Mn3As4O6F6 (I-43m)

The starting structure is that of Zn3Sb4O6F6 (I-43m), with Zn replaced by Mn, and Sb replaced by As.

VASP relaxed the atoms and the lattice in PBE+U, with PBE PAW potentials (O, F, Mn_pv, As), a 520 eV cutoff, Gaussian smearing of 0.05 eV, U = 3.9 eV on Mn d and 4×4×4 k-points along the computed cell's own vectors. r2SCAN was run once at that geometry, with no U, from the same starting spins. The spins are collinear and spin–orbit coupling is left out, so no moment has an orbital part. An atom's moment is the part within a sphere round it, so the atoms' moments needn't add up to the cell's. In a test, such moments on V to Ni lay typically 0.2 to 0.4 μB from measured ordered moments. In a test, a search of spin orders like the one below ended with antiparallel spins for three in four known antiferromagnets, and with parallel ones for seven in eight ferromagnets.

Computing times, on virtual CPUs of a shared Intel Xeon server
Method | k-points | Work | Runs | Total CPU time
PBE+U (VASP) | 4×4×4 | 1 cell of 19 atoms, relaxed | 5 | 62 min
r2SCAN (VASP) | 4×4×4 | 1 cell of 19 atoms, fixed geometry | 1 | 47 min
A total includes any relaxation, mostly from another method's geometry, and further runs for band edges, spin states, other properties or references, whose cells and meshes can differ.

The PBE+U formation energy is against the pure elements, each relaxed by the same method but with no U on Mn. It includes the fitted corrections of Wang et al. (2021) that the Materials Project uses: −0.687 eV for each O, −0.462 eV for each F and −1.668 eV for each Mn. In a test on known compounds, such values lay typically 0.05 eV per atom from measured enthalpies, and over 0.18 in one case of ten. It doesn't show whether the crystal is stable against other compounds.

The crystal is cubic (I-43m). Its 19-atom cell in extended XYZ format, in Å:
19
Lattice="-4.2129 4.2129 4.2129 4.2129 -4.2129 4.2129 4.2129 4.2129 -4.2129" pbc="T T T"
O 6.468 0 0
O 0 1.958 0
O 1.958 0 0
O 0 6.468 0
O 0 0 1.958
O 0 0 6.468
F 4.213 0 2.106
F 0 4.213 2.106
F 2.106 4.213 0
F 2.106 0 4.213
F 0 2.106 4.213
F 4.213 2.106 0
Mn 4.213 0 0
Mn 0 4.213 0
Mn 0 0 4.213
As -1.181 1.181 1.181
As 1.181 1.181 -1.181
As 1.181 -1.181 1.181
As 3.031 3.031 3.031

Spin moments in μB, in the same order of atoms:
PBE+U: 0.01 0.01 0.01 0.01 0.00 0.00 0.04 0.04 0.00 0.00 0.00 0.00 4.66 4.66 −4.64 0.00 0.00 0.00 0.00
r2SCAN: 0.01 0.01 0.01 0.01 −0.01 −0.01 0.06 0.06 0.00 0.00 0.00 0.00 4.59 4.59 −4.57 0.00 0.00 0.00 0.00

Property | Method and value
Net spin moment of the 19-atom cell | PBE+U gives 5.00 μB, r2SCAN gives 5.00 μB
Formation energy | PBE+U gives −2.221 eV/atom
Volume | PBE+U gives 15.74 Å³ per atom

In PBE+U the state given has antiparallel spins that don't cancel, and a gap at the computed k-points. Its spins started with sizes of 5 μB on Mn. The crystal was first relaxed from a start with parallel spins, and one other pattern of signs was then tried at that geometry. That lay 10 meV per atom of Mn below the first state, so it was relaxed in its turn and is the one given. The first had parallel spins, with a net moment of 15.00 μB for this cell. An order that wasn't tried may lie lower. The relaxation kept the symmetry of the atoms and their starting spins. Any distortions of under 0.02 Å were then averaged out.